Crystal record: Zr2Mo3Al (R-3m)

Zr2Mo3Al was modelled from Zr2V3Al (R-3m) by replacing V by Mo.

Structure relaxed by r2SCAN in our DFT code. Relaxed separately: PBEsol (our DFT code).

Computing times, on virtual CPUs of a shared AMD EPYC server
Method | k-points | One run
r2SCAN (our DFT code) | 10×10×10 | 75 s on 1 CPU
PBEsol (our DFT code) | 10×10×10 | 46 s on 1 CPU
r2SCAN+SOC (our DFT code) | 10×10×10 | 2.2 min on 2 CPUs
HSE06 (our DFT code) | 8×8×8 | 86 s on 6 CPUs
RPA@r2SCAN (VASP) | n/a | not given
One run is the wall time to compute the 6-atom cell from scratch, at fixed geometry with those k-points, plus any analysis of its bands, orbitals and charges, which differs between methods. The RPA's time for a cell covers about twenty starts of its program, on the primitive cell and several k-meshes, which count as one run.

The plasma energy is the unscreened one, from the bands' slopes on the Fermi surface, which was sampled on a fine grid of its own, and not on the k-mesh. It is not the plasmon's energy, which is shifted by transitions between bands. Among metals that have been measured, Drude fits to optical data mostly come within 10% of such values for simple and noble metals. They are up to about 40% lower for transition metals and their compounds, and lower still for strongly correlated ones. The mean over directions is a root mean square. The resistivity is only the part that phonons cause in a perfect, ordered crystal, by the Boltzmann equation with harmonic phonons and no thermal expansion. In tests, half of 74 compounds measured 1.1 to 2 times r2SCAN's value, or 1.2 to 2.1 times PBEsol's, in part from their defects. A quarter measured more, carbides often several times as much, and a few about a third less than was computed. The mean over directions is the inverse of the mean conductivity, and is near a polycrystal's value.

Formation energy (eV/atom): r2SCAN gives −0.259, PBEsol gives −0.246
Volume per atom (Å³): r2SCAN gives 17.92, PBEsol gives 17.50
Resistivity from phonons at 300 K (mean over directions), in μΩ cm: r2SCAN gives 25.8, PBEsol gives 22.6
Drude plasma energy (mean over directions), in eV: r2SCAN gives 5.07, PBEsol gives 5.00

It has no band gap in r2SCAN, and the states at the Fermi level are mainly Zr d and Mo d. It has none in HSE06 either.

At 0 K, r2SCAN finds no imaginary vibration in a supercell of 48 atoms. The RPA's numerical error is about 5 meV per atom in a crystal with a clear gap and 15 in one without, or at times three times that, so it doesn't resolve smaller differences. In RPA@r2SCAN (VASP), at the r2SCAN geometry, this crystal's formation energy from the elements is −0.224 eV/atom.

The crystal is trigonal (R-3m). Its primitive cell in POSCAR format:
Zr2Mo3Al
1.0
2.6153 1.5099 4.539
-2.6153 1.5099 4.539
0 -3.0199 4.539
Al Mo Zr
1 3 2
Direct
0 0 0
0 0 0.5
0.5 0 0
0 0.5 0
0.3779 0.3779 0.3779
0.6221 0.6221 0.6221